Relaxed structures: VMoNi14

In VMoNi14, every Ni atom was replaced by Cu or Pt. Each began in the structure of VMoNi14, and the atoms and the lattice relaxed within its symmetry.

VMoCu14 (Imm2), spin-polarized, relaxed in PBEsol:
{"group": "Imm2", "cell": {"a": 5.108, "b": 8.366, "c": 8.869}, "sites": [["Cu", "2a", 0, 0, 0.4992], ["Cu", "2b", 0, 0.5, 0.5036], ["Cu", "4c", 0.2473, 0.5, 0.75], ["Cu", "4c", 0.2475, 0, 0.7479], ["Cu", "4d", 0, 0.251, 0.3335], ["Cu", "4d", 0, 0.2523, 0.8326], ["Cu", "8e", 0.2484, 0.2475, 0.584], ["Mo", "2a", 0, 0, 0.9996], ["V", "2b", 0, 0.5, 0.0003]]}

VMoPt14 (Imm2), relaxed in PBEsol:
{"group": "Imm2", "cell": {"a": 5.487, "b": 9.147, "c": 9.514}, "sites": [["Mo", "2a", 0, 0, 0.0001], ["Pt", "2a", 0, 0, 0.4995], ["Pt", "2b", 0, 0.5, 0.5002], ["Pt", "4c", 0.2496, 0.5, 0.7509], ["Pt", "4c", 0.2497, 0.5, 0.2488], ["Pt", "4d", 0, 0.25, 0.3334], ["Pt", "4d", 0, 0.251, 0.836], ["Pt", "8e", 0.2464, 0.2512, 0.0821], ["V", "2b", 0, 0.5, 0.0002]]}

VMoCu14 (Imm2), held on the lattice of VMoNi14, spin-polarized, relaxed in r2SCAN:
{"group": "Imm2", "cell": {"a": 4.978, "b": 8.065, "c": 8.621}, "sites": [["Cu", "2a", 0, 0, 0.4986], ["Cu", "2b", 0, 0.5, 0.5032], ["Cu", "4c", 0.248, 0, 0.7482], ["Cu", "4c", 0.248, 0.5, 0.7507], ["Cu", "4d", 0, 0.2512, 0.3331], ["Cu", "4d", 0, 0.2527, 0.8309], ["Cu", "8e", 0.2458, 0.2472, 0.5846], ["Mo", "2a", 0, 0, 0], ["V", "2b", 0, 0.5, 0.0008]]}

VMoCu14 (Imm2), held on the lattice of VMoNi14, spin-polarized, relaxed in PBEsol:
{"group": "Imm2", "cell": {"a": 4.966, "b": 8.044, "c": 8.599}, "sites": [["Cu", "2a", 0, 0, 0.4987], ["Cu", "2b", 0, 0.5, 0.5038], ["Cu", "4c", 0.2478, 0.5, 0.7512], ["Cu", "4c", 0.2482, 0, 0.7475], ["Cu", "4d", 0, 0.2514, 0.3332], ["Cu", "4d", 0, 0.2529, 0.8316], ["Cu", "8e", 0.2471, 0.2469, 0.5842], ["Mo", "2a", 0, 0, 0.9998], ["V", "2b", 0, 0.5, 0.0005]]}
